CsHgScCl6 (P312)

This crystal was built from CsHgInCl6 (P312) by replacing In by Sc.

How was it computed?
We optimised the atoms and lattice with plane-wave HSE06 in VASP, keeping the symmetry. We then ran G0W0@HSE06 (VASP) on the result. For comparison we relaxed it with r2SCAN (VASP).

Computing times, on virtual CPUs of a shared Intel Xeon server
Method | k-points | One run
HSE06 (VASP) | 2×2×2 | 12 min on 1 CPU
r2SCAN (VASP) | 4×4×3 | 2.6 min on 1 CPU
SCAN (VASP) | 4×4×3 | 4.1 min on 2 CPUs
TASK (VASP) | 4×4×3 | 3.6 min on 1 CPU
G0W0@HSE06 (VASP) | 2×2×2 | 22 min on 16 CPUs
evGW@r2SCAN (VASP) | 2×2×2 | 18 min on 16 CPUs
G0W0+BSE (VASP) | 4×4×3 | 20 min on 16 CPUs
One run is the wall time to compute the 9-atom cell from scratch, at fixed geometry with those k-points, plus any analysis of its bands, orbitals and charges, which differs between methods. Semilocal runs correct the energies, forces and stresses of HSE06 (VASP) for a coarse k-mesh, and a single run's time leaves them out. The time of a method with +BSE in its name includes its semilocal bands and screening, but not the run whose gap it borrows.

The G0W0@HSE06 gap is rough, as its basis and k-mesh aren't fully converged. Spin-orbit coupling is left out of the properties listed below, though the crystal holds Hg. The HSE06 k-mesh is coarse, which can put its gap about 0.1 eV off.

Where are the atoms?
The crystal is trigonal (P312). Its primitive cell in fractional coordinates:
a, b, c = 6.826, 6.826, 7.705 Å; α, β, γ = 90°, 90°, 120°
Cl 0.3883 0.0204 0.6909
Cl 0.9796 0.3679 0.6909
Cl 0.6321 0.6117 0.6909
Cl 0.9796 0.6117 0.3091
Cl 0.6321 0.0204 0.3091
Cl 0.3883 0.3679 0.3091
Sc 0.6667 0.3333 0.5
Cs 0 0 0
Hg 0.3333 0.6667 0.5

What does the calculation predict?
Band gap (eV): HSE06 gives 3.99, G0W0@HSE06 gives 5.57, r2SCAN gives 3.10
Formation energy (eV/atom): HSE06 gives −1.748, r2SCAN gives −1.851
Volume per atom (Å³): HSE06 gives 34.55, r2SCAN gives 34.17
Bulk modulus (GPa): HSE06 gives 15, r2SCAN gives 16
Harmonic-mean electron mass (m_e): r2SCAN gives 1.103

In HSE06 the gap is direct; the valence edge is mainly Cl p; the conduction edge is mainly Hg s, Sc d and Cl p. evGW@r2SCAN tends to overestimate gaps. The self-consistent evGW@r2SCAN in the program VASP gives a band gap of 6.28 eV. TASK in the program GPAW has no result, as it didn't converge within the allowed steps. Excitons were added by the Bethe-Salpeter equation (G0W0+BSE, in VASP), on r2SCAN bands moved rigidly to the gap of G0W0@HSE06. In tests, such excitons' binding energies lay 10 to 90% above those of published calculations. The ions are held still. In a polar crystal their screening weakens the real binding, at times severalfold if it is well under 1 eV. The equation's k-mesh and limited bands can put its refractive index 5% off, or 10% near the absorption edge. Too narrow a borrowed gap puts the excitons too low by as much, and an index too high. In G0W0+BSE, the lowest direct exciton's binding energy is 1.45 eV, the lowest bright exciton's energy is 4.13 eV and the mean refractive index at 589 nm is 1.73. The binding energy counts from the smallest direct gap, and that exciton is bright.

What is known of its stability?
At 0 K, PBEsol in the program VASP finds no imaginary vibration at the zone centre.